Relaxed structures: HgI2

Sheets with different numbers of (001) layers were taken from layered HgI2, stacked as in the bulk. Each sheet stands free in vacuum, and its atoms and in-plane lattice relaxed.

HgI2 (P42/nmc), relaxed in r2SCAN+D3(BJ) (VASP):
{"group": "P4_2/nmc", "origin": 2, "cell": {"a": 4.421, "c": 12.565}, "sites": [["Hg", "2a", 0.25, 0.75, 0.25], ["I", "4d", 0.25, 0.25, 0.1097]]}

A sheet of HgI2 (P42/nmc), 1 layer, relaxed in r2SCAN+D3(BJ) (VASP):
3
Lattice="4.3764 0 0 0 4.3764 0 0 0 16.5613" pbc="T T F"
I 0 2.188 6.488
Hg 2.188 2.188 8.281
I 2.188 0 10.074

A sheet of HgI2 (P42/nmc), 1 layer, relaxed in PBE+D3(BJ) (Quantum ESPRESSO):
3
Lattice="4.3564 0 0 0 4.3564 0 0 0 16.5613" pbc="T T F"
I 0 2.178 6.459
Hg 2.178 2.178 8.281
I 2.178 0 10.102

A sheet of HgI2 (P42/nmc), 2 layers, relaxed in r2SCAN+D3(BJ) (VASP) (doubtful):
6
Lattice="4.3747 0 0 0 4.4104 0 0 0 22.7343" pbc="T T F"
I 0 2.205 6.396
Hg 2.187 2.205 8.191
I 2.187 0 9.961
I 0 2.205 12.774
Hg 0 0 14.543
I 2.187 0 16.339

A sheet of HgI2 (P42/nmc), 2 layers, relaxed in PBE+D3(BJ) (Quantum ESPRESSO):
6
Lattice="4.3602 0 0 0 4.3984 0 0 0 22.7343" pbc="T T F"
I 0 2.199 6.427
Hg 2.18 2.199 8.248
I 2.18 0 10.039
I 0 2.199 12.695
Hg 0 0 14.486
I 2.18 0 16.307

A sheet of HgI2 (P42/nmc), 3 layers, relaxed in r2SCAN+D3(BJ) (VASP):
9
Lattice="4.4004 0 0 0 4.4004 0 0 0 28.9073" pbc="T T F"
I 0 2.2 6.329
Hg 2.2 2.2 8.111
I 2.2 0 9.885
I 0 2.2 12.679
Hg 0 0 14.454
I 2.2 0 16.228
I 0 2.2 19.022
Hg 2.2 2.2 20.796
I 2.2 0 22.579

A sheet of HgI2 (P42/nmc), 3 layers, relaxed in PBE+D3(BJ) (Quantum ESPRESSO):
9
Lattice="4.3905 0 0 0 4.3905 0 0 0 28.9073" pbc="T T F"
I 0 2.195 6.446
Hg 2.195 2.195 8.252
I 2.195 0 10.045
I 0 2.195 12.66
Hg 0 0 14.454
I 2.195 0 16.247
I 0 2.195 18.862
Hg 2.195 2.195 20.656
I 2.195 0 22.462

A sheet of HgI2 (P42/nmc), 5 layers, relaxed in r2SCAN+D3(BJ) (VASP):
15
Lattice="4.4096 0 0 0 4.4096 0 0 0 41.2533" pbc="T T F"
I 0 2.205 6.225
Hg 2.205 2.205 8.003
I 2.205 0 9.772
I 0 2.205 12.553
Hg 0 0 14.322
I 2.205 0 16.091
I 0 2.205 18.858
Hg 2.205 2.205 20.627
I 2.205 0 22.395
I 0 2.205 25.163
Hg 0 0 26.932
I 2.205 0 28.701
I 0 2.205 31.481
Hg 2.205 2.205 33.251
I 2.205 0 35.028

A sheet of HgI2 (P42/nmc), 5 layers, relaxed in PBE+D3(BJ) (Quantum ESPRESSO):
15
Lattice="4.4045 0 0 0 4.4045 0 0 0 41.2533" pbc="T T F"
I 0 2.202 6.474
Hg 2.202 2.202 8.273
I 2.202 0 10.061
I 0 2.202 12.675
Hg 0 0 14.463
I 2.202 0 16.249
I 0 2.202 18.84
Hg 2.202 2.202 20.627
I 2.202 0 22.413
I 0 2.202 25.004
Hg 0 0 26.79
I 2.202 0 28.578
I 0 2.202 31.192
Hg 2.202 2.202 32.981
I 2.202 0 34.779
